Computed properties of Sc4InAlBN7 (Cm)

Sc4InAlBN7 was derived from Sc4InAl2N7 (Cm; itself made from ScN by substitution) by replacing 50% of the Al by B in an ordered pattern.

Method
PBE: plane-wave DFT (VASP), gave the structure
PET-OMAD-S: machine-learned potential, relaxed for itself
SCAN: meta-GGA DFT (VASP), at the PBE geometry

Computing times, on virtual CPUs of a shared server
Method | k-points | One run
PBE (VASP) | 8×8×4 | 3.1 min on 6 CPUs
SCAN (VASP) | 8×8×4 | 5.2 min on 8 CPUs
PET-OMAD-S | n/a | under 1 s on 1 CPU
One run is the wall time to compute the 14-atom cell from scratch, at fixed geometry with those k-points, plus any analysis of its bands, orbitals and charges, which differs between methods.

An atom moved by 1.0 Å as the cell relaxed, so its bonds may not be those that it was built with. A machine-learned potential finds that this structure, once disturbed, distorts and gains at least 145 meV per atom.

Properties
Method | Band gap (eV) | Formation energy (eV/atom) | Volume per atom (Å³)
PBE | 0.11 | −1.039 | 11.20
PET-OMAD-S | n/a | −1.210 | 10.78
SCAN | 0.35 | n/a | n/a

Stability
At 0 K, PET-OMAD-S finds it unstable, with imaginary vibration at the zone centre (down to 283i cm⁻¹).

Structure
The crystal is monoclinic (Cm). Its primitive cell in fractional coordinates:
a, b, c = 3.072, 7.036, 8.099 Å; α, β, γ = 112.8°, 90°, 102.61°
N 0.1625 0.325 0.9554
N 0.8356 0.6712 0.0577
N 0.5564 0.1128 0.2285
N 0.2864 0.5729 0.3815
N 0.0038 0.0075 0.5084
N 0.7188 0.4375 0.6815
N 0.4324 0.8649 0.8203
B 0.7248 0.4495 0.0171
Al 0.293 0.5859 0.8425
Sc 0.0117 0.0234 0.0223
Sc 0.4084 0.8169 0.2879
Sc 0.1425 0.2849 0.4167
Sc 0.5683 0.1367 0.6994
In 0.8554 0.7108 0.5807